Relaxed structures from a DFT study of interstitial Ru in BAs (F-43m)

They can include metastable forms and reference structures, such as a clean host or a free molecule. Learned potentials proposed many of the starting structures, and made any amorphous part.

A periodic cell (As64B64Ru, charge +1, net moment 1 μB), relaxed in r2SCAN with forces of up to 0.16 eV/Å left:
129
Lattice="-9.5689 0 9.5689 0 9.5689 9.5689 -9.5689 9.5689 0" pbc="T T T"
B -0.006 0.004 0.002
B -4.765 4.777 0.023
B -7.199 7.207 0.035
B -4.781 2.394 2.394
B -0.006 2.384 2.384
B -7.173 4.788 2.397
B -2.396 4.777 2.393
B -9.568 7.183 2.392
B -4.783 7.176 2.398
B -7.178 9.574 2.397
As -3.587 3.584 3.593
As -5.978 5.981 3.594
As -8.37 8.374 3.589
As -10.767 10.76 3.585
B -0.052 4.74 4.75
B -4.762 0.017 4.762
B -7.174 2.392 4.786
B -9.564 4.787 4.785
B -4.783 4.782 4.786
B -11.928 7.205 4.761
B -7.175 7.178 4.785
B -2.396 7.176 4.787
B -9.563 9.574 4.779
B -4.785 9.571 4.788
B -11.964 11.95 4.781
B -7.195 11.95 4.764
As -5.978 3.587 5.981
As -8.368 5.982 5.98
As -3.589 5.977 5.981
As -10.748 8.386 5.981
As -5.979 8.372 5.981
As -13.142 10.765 5.986
As -8.376 10.763 5.98
As -10.781 13.132 5.981
B -7.197 0.018 7.198
B -9.569 2.394 7.179
B -11.94 4.777 7.197
B -7.175 4.783 7.174
B -2.393 4.78 7.173
B -9.562 7.178 7.175
B -4.783 7.176 7.175
B -0.04 7.205 7.198
B -11.946 9.569 7.184
B -7.172 9.572 7.173
B -2.398 9.578 7.179
B -14.351 11.957 7.173
B -9.57 11.955 7.178
B -4.765 11.957 7.197
B -7.225 14.318 7.243
B -14.267 7.247 7.276
As -8.367 3.585 8.369
As -10.749 5.982 8.38
As -5.979 5.979 8.367
As -13.086 8.381 8.44
As -8.368 8.375 8.37
As -3.588 8.375 8.368
As -15.54 10.767 8.384
As -10.758 10.764 8.378
As -5.98 10.767 8.373
As -8.384 13.129 8.402
As -13.156 13.153 8.371
As -10.777 15.547 8.381
B -11.96 2.395 9.57
B -9.568 4.776 9.561
B -4.784 4.782 9.562
B -11.922 7.167 9.605
B -7.173 7.176 9.561
B -2.392 7.179 9.563
B -14.344 9.568 9.58
B -9.56 9.567 9.573
B -4.779 9.578 9.559
B -16.746 11.95 9.561
B -11.957 11.961 9.568
B -7.169 11.954 9.582
B -9.571 14.358 9.575
As -8.379 5.975 10.744
As -5.976 8.385 10.743
As -15.544 13.131 10.741
As -13.142 15.547 10.747
As -10.765 3.588 10.764
As -13.147 5.982 10.779
As -15.545 8.386 10.781
As -10.746 8.373 10.781
As -17.941 10.763 10.763
As -13.148 10.762 10.767
As -8.366 10.764 10.767
As -3.588 10.769 10.762
As -10.759 13.155 10.765
As -5.978 13.156 10.774
As -8.379 15.55 10.776
As -10.767 17.94 10.762
B -7.205 4.734 11.9
B -4.757 7.203 11.911
B -9.568 7.163 11.957
B -11.953 9.567 11.967
B -7.162 9.575 11.951
B -2.392 9.571 11.953
B -14.35 11.953 11.953
B -9.562 11.96 11.963
B -11.949 14.358 11.952
As -15.532 15.515 12.975
As -10.78 5.978 13.148
As -8.389 8.404 13.139
As -17.951 13.146 13.142
As -13.128 13.133 13.134
As -10.752 15.55 13.149
As -13.15 17.941 13.147
As -13.156 8.375 13.159
As -15.546 10.763 13.152
As -10.759 10.766 13.16
As -5.978 10.77 13.154
As -8.369 13.157 13.158
B -7.32 7.067 14.151
B -14.287 14.308 14.308
B -9.575 9.576 14.365
B -11.949 11.956 14.357
Ru -15.655 15.669 15.442
As -13.155 10.768 15.549
As -15.55 13.084 15.539
As -13.057 15.566 15.534
As -10.781 8.386 15.55
As -8.375 10.772 15.552
As -10.757 13.157 15.55
As -18.112 15.504 15.577
As -15.418 18.077 15.682
As -10.767 10.769 17.941
As -13.151 13.164 17.947
As -17.951 17.944 17.948
As -15.561 15.572 18.046

A periodic cell (As64B64Ru, charge +1, net moment 1 μB), relaxed in r2SCAN:
129
Lattice="-9.5689 0 9.5689 0 9.5689 9.5689 -9.5689 9.5689 0" pbc="T T T"
B -4.764 4.762 0.025
B -7.201 7.199 0.026
B -7.176 4.786 2.391
B -9.57 7.181 2.388
B -4.786 7.176 2.391
As -3.588 3.587 3.581
As -5.981 5.98 3.586
As -8.372 8.374 3.581
As -10.765 10.766 3.579
B -4.755 0.029 4.752
B -7.176 2.394 4.781
B -2.392 2.393 4.774
B -9.565 4.785 4.781
B -4.783 4.784 4.777
B -0.03 4.758 4.753
B -11.931 7.203 4.752
B -7.178 7.178 4.778
B -2.395 7.176 4.78
B -9.569 9.571 4.772
B -4.785 9.566 4.781
B -7.202 11.935 4.752
As -5.979 3.592 5.973
As -8.369 5.981 5.975
As -3.591 5.98 5.974
As -10.754 8.385 5.974
As -5.981 8.37 5.975
As -13.145 10.775 5.976
As -8.383 10.756 5.973
As -10.775 13.146 5.978
B -7.199 0.025 7.195
B -4.785 2.395 7.168
B -11.935 4.76 7.196
B -7.177 4.784 7.171
B -2.396 4.786 7.169
B -14.295 7.237 7.246
B -9.566 7.177 7.168
B -4.783 7.178 7.171
B -0.028 7.201 7.195
B -11.952 9.576 7.17
B -7.177 9.567 7.168
B -4.764 11.937 7.194
B -9.576 11.953 7.17
B -7.238 14.291 7.244
As -8.373 3.588 8.365
As -10.756 5.984 8.374
As -5.98 5.98 8.362
As -13.129 8.399 8.399
As -8.374 8.375 8.366
As -3.588 8.374 8.366
As -15.546 10.773 8.375
As -10.763 10.763 8.368
As -5.984 10.756 8.374
As -8.399 13.128 8.402
As -13.155 13.153 8.367
As -10.774 15.546 8.375
B -7.18 2.39 9.56
B -9.571 4.781 9.56
B -4.784 4.785 9.557
B -11.95 7.173 9.576
B -7.176 7.176 9.556
B -2.389 7.182 9.56
B -14.355 9.578 9.574
B -9.568 9.568 9.566
B -4.781 9.571 9.56
B -7.175 11.949 9.577
B -11.96 11.96 9.563
B -9.579 14.355 9.575
As -8.382 5.98 10.744
As -5.98 8.382 10.744
As -15.548 13.147 10.745
As -13.145 15.549 10.743
As -10.767 3.587 10.757
As -13.15 5.982 10.77
As -15.548 8.382 10.77
As -10.761 8.37 10.763
As -17.944 10.766 10.759
As -13.156 10.766 10.761
As -8.37 10.759 10.764
As -3.587 10.766 10.757
As -5.983 13.148 10.771
As -10.767 13.154 10.762
As -8.383 15.548 10.771
As -10.764 17.944 10.759
B -7.201 4.759 11.919
B -9.574 7.169 11.948
B -4.755 7.203 11.916
B -7.171 9.571 11.95
B -14.357 11.954 11.946
B -11.954 14.358 11.947
B -9.572 2.392 11.951
B -11.961 4.781 11.955
B -16.748 9.572 11.955
B -11.96 9.568 11.954
B -2.39 9.573 11.95
B -9.568 11.959 11.955
B -4.782 11.96 11.955
As -15.546 15.552 13.012
As -10.774 5.983 13.143
As -8.4 8.396 13.133
As -15.547 10.757 13.144
As -10.765 10.764 13.149
As -5.982 10.773 13.144
As -13.133 13.133 13.13
As -17.948 13.154 13.143
As -10.755 15.546 13.143
As -13.149 17.946 13.142
As -13.156 8.374 13.15
As -8.373 13.154 13.15
B -7.219 7.237 14.272
B -14.306 14.296 14.274
B -9.579 9.579 14.353
B -11.952 11.952 14.351
As -10.774 8.382 15.543
As -13.151 10.759 15.543
As -8.381 10.773 15.544
As -15.563 13.043 15.549
As -10.757 13.15 15.543
Ru -15.548 15.555 15.519
As -15.538 18.063 15.547
As -18.063 15.533 15.557
As -13.036 15.564 15.552
B -11.962 9.571 16.743
B -9.57 11.961 16.743
As -10.766 10.765 17.938
As -13.155 13.154 17.942
As -17.947 17.944 17.941
As -15.552 15.55 18.053
B -9.57 9.572 19.134
B -11.96 11.96 19.132

A periodic cell (As27B27Ru, charge +2), relaxed in HSE06:
55
Lattice="-7.1767 0 7.1767 0 7.1767 7.1767 -7.1767 7.1767 0" pbc="T T T"
B -4.839 4.815 0.029
B -2.389 0.033 2.361
B -0.05 2.355 2.358
B -7.186 4.812 2.375
B -2.419 4.776 2.405
B -4.826 7.158 2.386
As -3.61 3.582 3.591
As -6.002 5.974 3.593
As -8.385 8.368 3.607
B -4.821 0.03 4.816
B -2.415 2.393 4.794
B -4.805 4.774 4.788
B -0.051 4.81 4.821
B -9.499 4.863 4.849
B -7.194 7.158 4.797
B -2.4 7.159 4.806
B -4.843 9.482 4.843
As -6.004 3.583 5.975
As -8.336 5.98 6.048
As -3.612 5.972 5.973
As -6.014 8.319 6.02
As -10.773 8.37 5.992
As -8.392 10.752 5.989
B -4.84 2.349 7.152
B -7.182 4.756 7.201
B -2.391 4.808 7.156
B -9.592 7.163 7.195
B -4.782 7.156 7.193
B -0.028 7.176 7.179
B -7.19 9.563 7.188
B -2.403 9.559 7.174
As -10.732 10.696 8.224
As -8.405 3.586 8.372
As -10.786 5.976 8.382
As -6.011 5.987 8.37
As -8.362 8.336 8.365
As -13.183 8.355 8.367
As -3.616 8.384 8.367
As -6.006 10.762 8.378
As -8.394 13.161 8.365
B -4.95 4.659 9.394
B -9.549 9.494 9.543
B -7.19 7.163 9.603
B -4.805 9.573 9.578
As -8.319 10.771 10.741
Ru -10.915 11.004 10.66
As -8.402 5.974 10.767
As -10.783 8.29 10.755
As -5.999 8.378 10.765
As -13.333 10.683 10.849
As -10.623 13.346 10.911
B -7.198 9.551 11.98
As -8.398 8.366 13.154
As -10.842 10.772 13.241
As -13.183 13.166 13.159

A periodic cell (As27B27Ru, charge +1, net moment 1 μB), relaxed in HSE06:
55
Lattice="-7.1767 0 7.1767 0 7.1767 7.1767 -7.1767 7.1767 0" pbc="T T T"
B -4.829 4.806 0.038
B -0.054 2.354 2.368
B -7.186 4.806 2.389
B -2.417 4.783 2.408
B -4.818 7.175 2.39
As -3.608 3.582 3.592
As -5.998 5.984 3.589
As -8.39 8.356 3.599
B -2.414 2.384 4.789
B -4.803 4.781 4.787
B -0.052 4.807 4.81
B -7.187 7.169 4.8
B -2.405 7.177 4.802
B -9.5 4.825 4.895
B -4.832 9.518 4.853
As -6.001 3.581 5.973
As -8.33 5.98 6.041
As -3.609 5.983 5.971
As -6.003 8.343 6.014
As -10.779 8.354 5.975
As -8.393 10.758 5.979
B -4.826 2.339 7.128
B -2.396 4.8 7.143
B -7.179 4.761 7.202
B -9.586 7.166 7.189
B -4.787 7.164 7.192
B -0.028 7.17 7.181
B -7.191 9.573 7.186
B -2.408 9.555 7.204
As -10.768 10.718 8.198
As -8.399 3.586 8.379
As -10.786 5.985 8.385
As -6.011 5.992 8.371
As -13.181 8.363 8.362
As -8.376 8.357 8.364
As -3.611 8.367 8.384
As -6.004 10.765 8.385
As -8.399 13.15 8.369
B -4.957 4.623 9.342
B -9.555 9.54 9.544
B -7.197 7.174 9.589
B -2.403 7.178 9.56
B -4.806 9.566 9.583
Ru -10.93 10.958 10.663
As -8.403 5.988 10.77
As -10.782 8.319 10.756
As -6 8.368 10.772
As -13.335 10.709 10.814
As -8.32 10.77 10.754
As -10.639 13.286 10.919
B -4.816 7.181 11.983
B -7.193 9.554 11.979
As -8.399 8.376 13.162
As -13.181 13.152 13.16
As -10.801 10.783 13.266

A periodic cell (As27B27Ru, net moment 2 μB), relaxed in HSE06:
55
Lattice="-7.1767 0 7.1767 0 7.1767 7.1767 -7.1767 7.1767 0" pbc="T T T"
B -2.377 2.376 0.023
B -4.8 4.796 0.023
B -7.177 7.176 0.005
B -2.375 0.018 2.383
B -4.784 2.392 2.4
B -0.016 2.375 2.383
B -7.161 4.798 2.383
B -2.393 4.782 2.4
B -4.801 7.155 2.383
As -3.588 3.586 3.588
As -5.984 5.98 3.586
As -8.369 8.37 3.586
B -4.799 0.018 4.804
B -7.159 2.378 4.805
B -4.784 4.782 4.789
B -0.016 4.796 4.804
B -7.177 7.175 4.79
B -2.379 7.154 4.804
B -9.569 9.567 4.79
B -9.52 4.839 4.854
B -4.834 9.512 4.855
As -5.981 3.586 5.981
As -8.357 5.994 5.997
As -3.587 5.978 5.982
As -10.767 8.37 5.981
As -5.997 8.355 5.997
As -8.371 10.765 5.98
B -4.799 2.377 7.161
B -7.176 4.781 7.185
B -2.377 4.796 7.161
B -9.569 7.176 7.185
B -4.783 7.175 7.184
B -7.177 9.568 7.185
As -10.765 10.763 8.261
As -8.372 3.584 8.372
As -10.768 5.979 8.37
As -5.992 5.99 8.36
As -13.156 8.371 8.37
As -8.36 8.359 8.361
As -3.586 8.371 8.372
As -5.982 10.765 8.372
As -8.373 13.155 8.369
B -4.832 4.838 9.527
B -9.52 9.512 9.526
B -7.176 7.174 9.576
Ru -10.764 10.763 10.74
As -8.372 5.978 10.768
As -10.766 8.261 10.76
As -5.982 8.371 10.767
As -13.262 10.762 10.76
As -8.267 10.763 10.761
As -10.763 13.266 10.76
As -8.374 8.372 13.153
As -13.156 13.155 13.154
As -10.765 10.763 13.264

A periodic cell (As27B27Ru, charge -1, net moment 1 μB), relaxed in HSE06:
55
Lattice="-7.1767 0 7.1767 0 7.1767 7.1767 -7.1767 7.1767 0" pbc="T T T"
B -0.013 0.01 0.021
B -2.4 2.397 0.036
B -4.801 4.8 0.035
B -2.397 0.022 2.405
B -4.799 2.401 2.413
B -0.022 2.395 2.404
B -7.177 4.802 2.404
B -2.402 4.797 2.412
B -4.802 7.176 2.404
As -3.599 3.599 3.6
As -5.996 5.996 3.597
As -8.38 8.378 3.597
B -4.804 0.025 4.814
B -7.177 2.396 4.814
B -2.402 2.401 4.803
B -4.798 4.795 4.802
B -0.022 4.803 4.814
B -7.188 7.187 4.808
B -2.397 7.172 4.815
B -9.544 4.838 4.903
B -4.837 9.537 4.9
As -5.995 3.597 5.996
As -8.379 5.999 5.999
As -3.598 5.99 5.994
As -10.779 8.383 5.994
As -5.997 8.375 5.999
As -8.382 10.777 5.995
B -4.803 2.397 7.175
B -7.191 4.801 7.193
B -2.397 4.801 7.174
B -9.576 7.187 7.194
B -4.8 7.187 7.194
B -7.187 9.572 7.192
As -10.777 10.776 8.289
As -8.381 3.598 8.381
As -10.777 5.995 8.382
As -6.002 6 8.37
As -13.164 8.387 8.385
As -8.375 8.374 8.37
As -3.6 8.38 8.383
As -5.996 10.776 8.38
As -8.389 13.163 8.386
B -4.849 4.866 9.536
B -9.526 9.505 9.54
B -7.189 7.186 9.574
Ru -10.775 10.779 10.71
As -8.38 5.995 10.782
As -10.77 8.297 10.772
As -5.997 8.379 10.781
As -13.254 10.775 10.78
As -8.299 10.773 10.777
As -10.783 13.254 10.773
As -8.391 8.388 13.168
As -13.163 13.164 13.169
As -10.777 10.776 13.252

A periodic cell (As27B27Ru, charge -2), relaxed in HSE06:
55
Lattice="-7.1767 0 7.1767 0 7.1767 7.1767 -7.1767 7.1767 0" pbc="T T T"
B -2.38 2.384 0.048
B -4.78 4.775 0.021
B -7.167 7.169 0.018
B -2.393 0.019 2.406
B -4.79 2.394 2.409
B -0.02 2.395 2.407
B -7.174 4.791 2.413
B -2.395 4.791 2.409
B -4.792 7.175 2.415
As -3.596 3.595 3.6
As -5.996 5.996 3.604
As -8.378 8.377 3.594
B -4.786 0.012 4.797
B -7.163 2.386 4.807
B -4.793 4.794 4.805
B -0.016 4.786 4.801
B -7.195 7.192 4.809
B -2.383 7.161 4.808
B -9.575 9.574 4.805
B -9.467 4.758 4.907
B -4.731 9.441 4.934
As -5.997 3.599 5.997
As -8.396 5.996 5.984
As -3.599 5.997 5.996
As -10.782 8.379 5.992
As -6.001 8.394 5.985
As -8.381 10.78 5.993
B -4.794 2.401 7.182
B -7.205 4.815 7.183
B -2.4 4.794 7.181
B -9.576 7.193 7.2
B -4.819 7.205 7.181
B -7.197 9.573 7.201
As -6.024 6.024 8.339
As -10.795 10.797 8.324
As -8.371 3.592 8.377
As -10.776 5.989 8.381
As -13.156 8.386 8.39
As -8.404 8.401 8.396
As -3.593 8.371 8.376
As -5.991 10.772 8.38
As -8.383 13.157 8.387
B -4.876 4.898 9.445
B -7.2 7.196 9.572
B -9.565 9.563 9.608
As -13.273 10.816 10.716
As -10.804 13.257 10.722
As -8.377 5.99 10.784
As -10.768 8.319 10.795
As -5.991 8.375 10.78
As -8.324 10.768 10.79
Ru -10.966 10.913 10.813
As -8.374 8.376 13.17
As -13.144 13.142 13.153
As -10.741 10.738 13.252

A periodic cell (As27B27Ru, charge +4), relaxed in HSE06:
55
Lattice="-7.1767 0 7.1767 0 7.1767 7.1767 -7.1767 7.1767 0" pbc="T T T"
B -0.011 0.009 0
B -2.381 2.38 0.005
B -4.816 4.815 0.004
B -2.374 0.027 2.357
B -4.792 2.407 2.403
B -0.03 2.366 2.357
B -7.166 4.83 2.356
B -2.407 4.788 2.403
B -4.824 7.169 2.357
As -3.599 3.597 3.61
As -5.99 5.988 3.619
As -8.384 8.383 3.619
B -4.819 0.028 4.82
B -7.172 2.378 4.819
B -2.408 2.408 4.795
B -4.79 4.787 4.795
B -0.027 4.818 4.82
B -9.475 4.901 4.812
B -7.187 7.185 4.777
B -2.379 7.168 4.82
B -4.901 9.473 4.816
As -5.991 3.602 5.997
As -3.606 5.988 5.997
As -10.769 8.383 5.998
As -8.384 10.768 5.998
As -8.339 6.027 6.098
As -6.038 8.34 6.099
B -4.83 2.365 7.157
B -7.167 4.774 7.208
B -2.368 4.83 7.157
B -9.597 7.203 7.206
B -4.777 7.167 7.206
B -7.207 9.597 7.209
As -10.774 10.772 8.217
As -8.391 3.602 8.395
As -10.772 5.979 8.394
As -6.003 6.005 8.414
As -13.178 8.37 8.37
As -8.373 8.365 8.414
As -3.604 8.392 8.394
As -5.984 10.77 8.394
As -8.373 13.179 8.37
B -4.807 4.78 9.489
B -9.561 9.592 9.496
B -7.187 7.186 9.618
Ru -10.78 10.778 10.715
As -8.39 5.981 10.788
As -5.984 8.39 10.788
As -13.304 10.697 10.838
As -8.251 10.847 10.832
As -10.863 8.245 10.851
As -10.687 13.307 10.852
As -8.379 8.376 13.171
As -13.173 13.173 13.171
As -10.779 10.771 13.275

A periodic cell (As27B27Ru, charge +3, net moment 1 μB), relaxed in HSE06:
55
Lattice="-7.1767 0 7.1767 0 7.1767 7.1767 -7.1767 7.1767 0" pbc="T T T"
B -0.011 0.01 0.009
B -2.381 2.38 0.016
B -4.818 4.817 0.017
B -2.373 0.03 2.368
B -4.791 2.406 2.411
B -0.031 2.369 2.37
B -7.167 4.827 2.369
B -2.407 4.789 2.412
B -4.825 7.167 2.371
As -3.599 3.597 3.605
As -5.991 5.99 3.614
As -8.383 8.381 3.614
B -4.819 0.027 4.82
B -7.173 2.378 4.82
B -2.407 2.406 4.798
B -4.791 4.789 4.798
B -0.026 4.817 4.821
B -9.488 4.886 4.826
B -7.189 7.184 4.791
B -2.38 7.169 4.821
B -4.885 9.485 4.831
As -5.992 3.602 5.994
As -3.606 5.99 5.993
As -10.769 8.381 5.994
As -8.383 10.768 5.994
As -8.344 6.023 6.074
As -6.033 8.344 6.072
B -4.827 2.368 7.162
B -7.175 4.774 7.207
B -2.371 4.827 7.162
B -9.596 7.195 7.206
B -4.778 7.175 7.205
B -7.199 9.596 7.206
As -10.774 10.772 8.231
As -8.388 3.6 8.393
As -10.774 5.983 8.394
As -6.003 6.004 8.4
As -13.176 8.373 8.374
As -8.372 8.367 8.399
As -3.602 8.389 8.392
As -5.987 10.771 8.392
As -8.375 13.175 8.373
B -4.815 4.808 9.503
B -9.559 9.561 9.508
B -7.187 7.186 9.614
Ru -10.78 10.782 10.726
As -8.388 5.985 10.782
As -10.833 8.258 10.824
As -5.987 8.388 10.782
As -13.292 10.717 10.823
As -8.261 10.827 10.815
As -10.713 13.296 10.828
As -8.378 8.376 13.171
As -13.173 13.173 13.171
As -10.781 10.771 13.274

A periodic cell (As27B27Ru, charge +2), relaxed in DD-RSH-CAM:
55
Lattice="-7.1767 0 7.1767 0 7.1767 7.1767 -7.1767 7.1767 0" pbc="T T T"
B -4.839 4.815 0.029
B -2.391 0.033 2.357
B -0.049 2.355 2.358
B -7.187 4.812 2.376
B -2.418 4.776 2.406
B -4.825 7.158 2.387
As -3.61 3.583 3.591
As -6.002 5.973 3.593
As -8.386 8.368 3.608
B -4.823 0.029 4.815
B -2.416 2.393 4.794
B -4.805 4.774 4.788
B -0.05 4.81 4.821
B -9.5 4.859 4.848
B -7.196 7.157 4.796
B -2.399 7.158 4.806
B -4.841 9.479 4.842
As -6.004 3.583 5.976
As -8.337 5.979 6.047
As -3.613 5.972 5.974
As -6.016 8.319 6.018
As -10.773 8.37 5.991
As -8.393 10.752 5.989
B -4.84 2.349 7.154
B -7.182 4.757 7.201
B -2.392 4.807 7.158
B -9.593 7.162 7.194
B -4.781 7.158 7.192
B -0.027 7.176 7.18
B -7.19 9.564 7.187
B -2.402 9.561 7.174
As -10.734 10.698 8.229
As -8.404 3.587 8.372
As -10.785 5.976 8.383
As -6.01 5.99 8.372
As -8.363 8.336 8.362
As -13.182 8.354 8.367
As -3.617 8.386 8.366
As -6.007 10.761 8.378
As -8.393 13.161 8.365
B -4.945 4.668 9.4
B -9.549 9.491 9.543
B -7.191 7.165 9.604
B -4.805 9.574 9.578
As -8.32 10.769 10.742
Ru -10.913 11.002 10.664
As -8.401 5.974 10.766
As -10.781 8.29 10.756
As -6 8.379 10.765
As -13.329 10.686 10.846
As -10.629 13.344 10.905
B -7.198 9.551 11.981
As -8.397 8.365 13.154
As -10.842 10.77 13.24
As -13.183 13.166 13.159

A periodic cell (As27B27Ru, charge +1, net moment 1 μB), relaxed in DD-RSH-CAM:
55
Lattice="-7.1767 0 7.1767 0 7.1767 7.1767 -7.1767 7.1767 0" pbc="T T T"
B -2.407 2.378 0.028
B -4.83 4.806 0.04
B -0.054 2.355 2.368
B -7.187 4.805 2.39
B -2.417 4.783 2.408
B -4.818 7.176 2.391
As -3.609 3.583 3.592
As -5.998 5.984 3.589
As -8.391 8.355 3.598
B -2.415 2.384 4.789
B -4.803 4.781 4.787
B -0.051 4.807 4.809
B -7.188 7.169 4.799
B -2.405 7.178 4.802
B -9.501 4.822 4.895
B -4.83 9.518 4.854
As -6.001 3.581 5.973
As -8.331 5.98 6.04
As -3.609 5.983 5.97
As -6.004 8.343 6.013
As -10.78 8.352 5.973
As -8.393 10.758 5.978
B -4.826 2.34 7.127
B -2.396 4.801 7.142
B -7.178 4.762 7.202
B -9.586 7.166 7.189
B -4.787 7.164 7.191
B -0.027 7.17 7.182
B -7.191 9.573 7.186
As -10.767 10.718 8.198
As -8.399 3.587 8.379
As -10.785 5.986 8.386
As -6.009 5.992 8.373
As -13.18 8.363 8.362
As -8.377 8.357 8.364
As -3.611 8.368 8.384
As -6.005 10.764 8.386
As -8.399 13.149 8.368
B -4.952 4.625 9.346
B -9.556 9.541 9.543
B -7.198 7.174 9.588
B -2.405 7.177 9.558
B -4.806 9.566 9.584
Ru -10.929 10.958 10.667
As -8.402 5.988 10.77
As -10.781 8.321 10.756
As -6 8.367 10.772
As -13.331 10.709 10.814
As -8.321 10.769 10.754
As -10.643 13.282 10.914
B -4.817 7.179 11.981
B -7.192 9.553 11.979
As -8.399 8.375 13.162
As -13.181 13.152 13.161
As -10.801 10.783 13.269

A periodic cell (As27B27Ru, net moment 2 μB), relaxed in DD-RSH-CAM:
55
Lattice="-7.1767 0 7.1767 0 7.1767 7.1767 -7.1767 7.1767 0" pbc="T T T"
B -2.377 2.375 0.024
B -4.801 4.797 0.024
B -7.177 7.176 0.005
B -2.374 0.018 2.383
B -4.784 2.392 2.4
B -0.016 2.375 2.383
B -7.161 4.798 2.383
B -2.393 4.782 2.4
B -4.801 7.155 2.383
As -3.588 3.586 3.588
As -5.984 5.98 3.586
As -8.369 8.37 3.586
B -4.799 0.019 4.805
B -7.158 2.377 4.805
B -4.784 4.782 4.789
B -0.017 4.796 4.804
B -7.177 7.175 4.79
B -2.379 7.154 4.805
B -9.569 9.567 4.79
B -9.521 4.837 4.852
B -4.832 9.514 4.854
As -5.981 3.586 5.981
As -8.357 5.993 5.996
As -3.587 5.978 5.981
As -10.766 8.37 5.981
As -5.996 8.356 5.996
As -8.371 10.765 5.98
B -4.799 2.377 7.161
B -7.176 4.781 7.186
B -2.377 4.796 7.161
B -9.569 7.176 7.185
B -4.783 7.175 7.185
B -7.177 9.568 7.185
As -10.765 10.763 8.259
As -8.372 3.584 8.371
As -10.767 5.979 8.37
As -5.991 5.989 8.361
As -13.156 8.371 8.369
As -8.361 8.361 8.361
As -3.586 8.371 8.372
As -5.982 10.765 8.372
As -8.373 13.155 8.369
B -4.831 4.837 9.528
B -9.522 9.513 9.528
B -7.176 7.174 9.576
Ru -10.764 10.763 10.741
As -8.372 5.979 10.767
As -10.766 8.259 10.76
As -5.982 8.371 10.766
As -13.263 10.763 10.76
As -8.266 10.763 10.76
As -10.763 13.268 10.76
As -8.374 8.372 13.153
As -13.156 13.155 13.154
As -10.765 10.763 13.267

A periodic cell (As27B27Ru, charge -1, net moment 1 μB), relaxed in DD-RSH-CAM:
55
Lattice="-7.1767 0 7.1767 0 7.1767 7.1767 -7.1767 7.1767 0" pbc="T T T"
B -0.013 0.01 0.021
B -2.401 2.397 0.034
B -4.8 4.8 0.034
B -2.397 0.023 2.404
B -4.799 2.401 2.413
B -0.023 2.396 2.403
B -7.176 4.801 2.403
B -2.402 4.797 2.412
B -4.802 7.175 2.403
As -3.599 3.599 3.6
As -5.996 5.996 3.597
As -8.38 8.378 3.597
B -4.804 0.025 4.814
B -7.176 2.395 4.815
B -2.402 2.401 4.803
B -4.798 4.795 4.802
B -0.023 4.803 4.815
B -7.188 7.187 4.808
B -2.397 7.172 4.815
B -9.544 4.838 4.901
B -4.837 9.538 4.898
As -5.994 3.597 5.996
As -8.379 5.998 5.998
As -3.599 5.989 5.994
As -10.779 8.383 5.994
As -5.997 8.376 5.998
As -8.383 10.777 5.995
B -4.802 2.397 7.176
B -7.19 4.802 7.193
B -2.398 4.8 7.176
B -9.575 7.187 7.194
B -4.801 7.187 7.194
B -7.188 9.572 7.192
As -10.777 10.776 8.293
As -8.382 3.598 8.379
As -10.777 5.995 8.38
As -6 5.998 8.371
As -13.164 8.388 8.385
As -8.377 8.376 8.372
As -3.601 8.38 8.381
As -5.996 10.775 8.378
As -8.389 13.162 8.386
B -4.848 4.864 9.54
B -9.527 9.508 9.543
B -7.189 7.186 9.573
Ru -10.775 10.778 10.715
As -8.38 5.995 10.781
As -10.77 8.297 10.773
As -5.997 8.378 10.781
As -13.255 10.775 10.78
As -8.297 10.773 10.778
As -10.782 13.255 10.773
As -8.39 8.388 13.168
As -10.777 10.776 13.249
As -13.163 13.164 13.169

A periodic cell (As27B27Ru, charge -2), relaxed in DD-RSH-CAM:
55
Lattice="-7.1767 0 7.1767 0 7.1767 7.1767 -7.1767 7.1767 0" pbc="T T T"
B -2.381 2.385 0.046
B -4.78 4.776 0.021
B -7.167 7.17 0.017
B -2.393 0.02 2.406
B -4.79 2.394 2.409
B -0.02 2.396 2.407
B -7.175 4.791 2.413
B -2.394 4.79 2.41
B -4.792 7.175 2.415
As -3.596 3.595 3.6
As -5.997 5.997 3.604
As -8.378 8.378 3.594
B -4.785 0.011 4.797
B -7.164 2.387 4.807
B -4.794 4.794 4.805
B -0.015 4.785 4.801
B -7.195 7.192 4.81
B -2.383 7.162 4.808
B -9.575 9.574 4.806
B -9.47 4.76 4.905
B -4.734 9.444 4.931
As -5.997 3.6 5.997
As -8.397 5.996 5.982
As -3.6 5.997 5.996
As -10.782 8.379 5.993
As -6.001 8.395 5.983
As -8.381 10.78 5.994
B -4.794 2.402 7.182
B -7.205 4.816 7.183
B -2.401 4.794 7.182
B -9.575 7.193 7.2
B -4.821 7.204 7.18
B -7.197 9.573 7.202
As -6.021 6.021 8.342
As -10.794 10.796 8.326
As -8.37 3.592 8.376
As -10.775 5.989 8.38
As -13.156 8.386 8.389
As -8.404 8.401 8.396
As -3.594 8.371 8.374
As -5.991 10.771 8.379
As -8.383 13.158 8.386
B -4.873 4.895 9.452
B -7.199 7.195 9.571
B -9.565 9.563 9.608
As -13.269 10.813 10.718
As -10.802 13.255 10.723
As -8.376 5.989 10.784
As -10.768 8.321 10.794
As -5.991 8.375 10.78
As -8.327 10.768 10.79
Ru -10.962 10.909 10.815
As -8.375 8.376 13.169
As -10.742 10.74 13.25
As -13.144 13.142 13.153
